Relaxed structures: TiNbGe2Si2

Biaxial strain was applied to TiNbGe2Si2 in the (100) plane. Positive strain is tensile. Indices refer to the conventional cell of the ordered crystal (C2). The atoms and the rest of the lattice relaxed, so that the only stress is the imposed one.

TiNbGe2Si2 (C2), -1.6% biaxial strain in the (100) plane, relaxed in PBE (VASP):
{"group": "C2", "cell": {"a": 4.929, "b": 8.4, "c": 4.947, "beta": 118.57}, "sites": [["Ge", "2a", 0, 0.1584, 0], ["Ge", "2b", 0, 0.5868, 0.5], ["Nb", "2b", 0, 0.254, 0.5], ["Si", "2a", 0, 0.8424, 0], ["Si", "2b", 0, 0.9128, 0.5], ["Ti", "2a", 0, 0.4955, 0]]}

TiNbGe2Si2 (C2), -0.8% biaxial strain in the (100) plane, relaxed in PBE (VASP):
{"group": "C2", "cell": {"a": 4.929, "b": 8.468, "c": 4.987, "beta": 118.93}, "sites": [["Ge", "2a", 0, 0.1593, 0], ["Ge", "2b", 0, 0.5857, 0.5], ["Nb", "2b", 0, 0.2531, 0.5], ["Si", "2a", 0, 0.8439, 0], ["Si", "2b", 0, 0.9116, 0.5], ["Ti", "2a", 0, 0.4963, 0]]}

TiNbGe2Si2 (C2), +0.8% biaxial strain in the (100) plane, relaxed in PBE (VASP):
{"group": "C2", "cell": {"a": 4.929, "b": 8.604, "c": 5.027, "beta": 118.81}, "sites": [["Ge", "2a", 0, 0.8391, 0], ["Ge", "2b", 0, 0.9162, 0.5], ["Nb", "2b", 0, 0.2485, 0.5], ["Si", "2a", 0, 0.1535, 0], ["Si", "2b", 0, 0.5906, 0.5], ["Ti", "2a", 0, 0.5021, 0]]}

TiNbGe2Si2 (C2), +1.6% biaxial strain in the (100) plane, relaxed in PBE (VASP):
{"group": "C2", "cell": {"a": 4.929, "b": 8.673, "c": 5.022, "beta": 118.25}, "sites": [["Ge", "2a", 0, 0.8384, 0], ["Ge", "2b", 0, 0.9171, 0.5], ["Nb", "2b", 0, 0.2493, 0.5], ["Si", "2a", 0, 0.1524, 0], ["Si", "2b", 0, 0.5917, 0.5], ["Ti", "2a", 0, 0.5012, 0]]}

TiNbGe2Si2 (C2), +1.6% biaxial strain in the (100) plane, other dimensions held, relaxed in PBE (VASP):
{"group": "C2", "cell": {"a": 4.947, "b": 8.673, "c": 5.053, "beta": 118.59}, "sites": [["Ge", "2a", 0, 0.8391, 0], ["Ge", "2b", 0, 0.9163, 0.5], ["Nb", "2b", 0, 0.2486, 0.5], ["Si", "2a", 0, 0.1529, 0], ["Si", "2b", 0, 0.5912, 0.5], ["Ti", "2a", 0, 0.502, 0]]}
